Relaxed structures: In2PO5

Biaxial strain was applied to In2PO5 in the (001) plane. Positive strain is tensile. The atoms and the rest of the lattice relaxed, so that the only stress is the imposed one.

In2PO5 (P-1), -0.5% biaxial strain in the (001) plane, relaxed in PBEsol (VASP):
{"group": "P-1", "cell": {"a": 5.229, "b": 6.342, "c": 6.84, "alpha": 107.43, "beta": 109.25, "gamma": 95.6}, "sites": [["In", "2i", 0.1674, 0.6308, 0.2707], ["In", "2i", 0.4315, 0.2113, 0.9883], ["O", "2i", 0.0557, 0.9355, 0.2231], ["O", "2i", 0.0832, 0.7319, 0.5649], ["O", "2i", 0.2443, 0.5133, 0.9642], ["O", "2i", 0.2964, 0.3254, 0.2905], ["O", "2i", 0.3979, 0.1912, 0.6121], ["P", "2i", 0.1655, 0.1801, 0.3963]]}

In2PO5 (P-1), -1% biaxial strain in the (001) plane, relaxed in PBEsol (VASP):
{"group": "P-1", "cell": {"a": 5.203, "b": 6.31, "c": 6.851, "alpha": 107.24, "beta": 109.12, "gamma": 95.6}, "sites": [["In", "2i", 0.1672, 0.6305, 0.2708], ["In", "2i", 0.4314, 0.2108, 0.9889], ["O", "2i", 0.0561, 0.9358, 0.223], ["O", "2i", 0.0842, 0.7315, 0.5654], ["O", "2i", 0.2441, 0.5136, 0.9643], ["O", "2i", 0.2996, 0.3259, 0.2917], ["O", "2i", 0.3972, 0.1901, 0.6122], ["P", "2i", 0.166, 0.1801, 0.3968]]}

In2PO5 (P-1), -1.5% biaxial strain in the (001) plane, relaxed in PBEsol (VASP):
{"group": "P-1", "cell": {"a": 5.177, "b": 6.278, "c": 6.862, "alpha": 107.06, "beta": 108.99, "gamma": 95.6}, "sites": [["In", "2i", 0.167, 0.6302, 0.2709], ["In", "2i", 0.4313, 0.2105, 0.9894], ["O", "2i", 0.0566, 0.9361, 0.223], ["O", "2i", 0.0852, 0.731, 0.5658], ["O", "2i", 0.2438, 0.5138, 0.9644], ["O", "2i", 0.3028, 0.3264, 0.2929], ["O", "2i", 0.3965, 0.1891, 0.6122], ["P", "2i", 0.1666, 0.1802, 0.3972]]}

In2PO5 (P-1), -1.5% biaxial strain in the (001) plane, other dimensions held, relaxed in PBEsol (VASP):
{"group": "P-1", "cell": {"a": 5.177, "b": 6.278, "c": 6.806, "alpha": 107.39, "beta": 109.14, "gamma": 95.6}, "sites": [["In", "2i", 0.1685, 0.631, 0.2716], ["In", "2i", 0.433, 0.2099, 0.9895], ["O", "2i", 0.0563, 0.9349, 0.219], ["O", "2i", 0.0865, 0.7319, 0.5682], ["O", "2i", 0.244, 0.5135, 0.9631], ["O", "2i", 0.3044, 0.3272, 0.2938], ["O", "2i", 0.3953, 0.1876, 0.6128], ["P", "2i", 0.1659, 0.1796, 0.3956]]}
